Relaxed structures: FeNiB

The outermost plane of Fe on both faces of a (010) film of FeNiB was replaced by Mn, Co or Pd. The film has 18 atoms in its cell. They relaxed, at the in-plane lattice that an earlier step gave it.

A (010) film of FeNiB, about 8 Å thick ({100} on the underlying tetragonal axes), spin-polarized, relaxed in PBEsol:
18
Lattice="4.9551 0 0 0 4.1874 0 0 0 19.6686" pbc="T T F"
Fe 0.31 3.141 6.575
Ni 2.254 1.047 6.651
B 3.698 2.182 7.433
B 3.698 4.099 7.433
Fe 0.412 1.047 8.054
Ni 2.028 3.141 8.116
Fe 2.863 1.047 9.009
Ni 4.564 3.141 9.079
B 1.232 0 9.834
B 1.232 2.094 9.834
Ni 4.564 1.047 10.589
Fe 2.863 3.141 10.66
Ni 2.028 1.047 11.553
Fe 0.412 3.141 11.614
B 3.698 0.088 12.236
B 3.698 2.005 12.236
Ni 2.254 3.141 13.018
Fe 0.31 1.047 13.093

A (010) film of FeNiB, about 8 Å thick ({100} on the underlying tetragonal axes), with Mn for the outermost Fe, spin-polarized, relaxed in PBEsol:
18
Lattice="4.9551 0 0 0 4.1874 0 0 0 19.5186" pbc="T T F"
Mn 0.371 3.141 6.378
Ni 2.238 1.047 6.604
B 3.69 2.207 7.362
B 3.69 4.074 7.362
Fe 0.367 1.047 7.964
Ni 2.014 3.141 8.059
Fe 2.881 1.047 8.945
Ni 4.577 3.141 9
B 1.232 0 9.759
B 1.232 2.094 9.759
Ni 4.577 1.047 10.518
Fe 2.881 3.141 10.574
Ni 2.014 1.047 11.459
Fe 0.367 3.141 11.555
B 3.69 0.113 12.156
B 3.69 1.981 12.156
Ni 2.238 3.141 12.914
Mn 0.371 1.047 13.14

A (010) film of FeNiB, about 8 Å thick ({100} on the underlying tetragonal axes), with Co for the outermost Fe, spin-polarized, relaxed in PBEsol:
18
Lattice="4.9551 0 0 0 4.1874 0 0 0 19.5186" pbc="T T F"
Ni 2.25 1.047 6.562
Co 0.233 3.141 6.582
B 3.707 2.142 7.345
B 3.707 4.14 7.345
Fe 0.443 1.047 7.995
Ni 2.053 3.141 8.025
Fe 2.858 1.047 8.943
Ni 4.566 3.141 9.005
B 1.243 0 9.759
B 1.243 2.094 9.759
Ni 4.566 1.047 10.513
Fe 2.858 3.141 10.575
Ni 2.053 1.047 11.493
Fe 0.443 3.141 11.524
B 3.707 0.048 12.174
B 3.707 2.046 12.174
Co 0.233 1.047 12.936
Ni 2.25 3.141 12.957

A (010) film of FeNiB, about 8 Å thick ({100} on the underlying tetragonal axes), with Pd for the outermost Fe, spin-polarized, relaxed in PBEsol:
18
Lattice="4.9551 0 0 0 4.1874 0 0 0 19.5186" pbc="T T F"
Pd 0.199 3.141 6.341
Ni 2.215 1.047 6.554
B 3.736 0.1 7.364
B 3.736 1.994 7.364
Ni 2.133 3.141 7.975
Fe 0.48 1.047 8.062
Ni 4.536 3.141 8.945
Fe 2.822 1.047 8.994
B 1.202 0 9.759
B 1.202 2.094 9.759
Fe 2.822 3.141 10.525
Ni 4.536 1.047 10.573
Ni 2.133 1.047 11.544
Fe 0.48 3.141 11.457
B 3.736 2.193 12.154
B 3.736 4.088 12.154
Ni 2.215 3.141 12.965
Pd 0.199 1.047 13.178
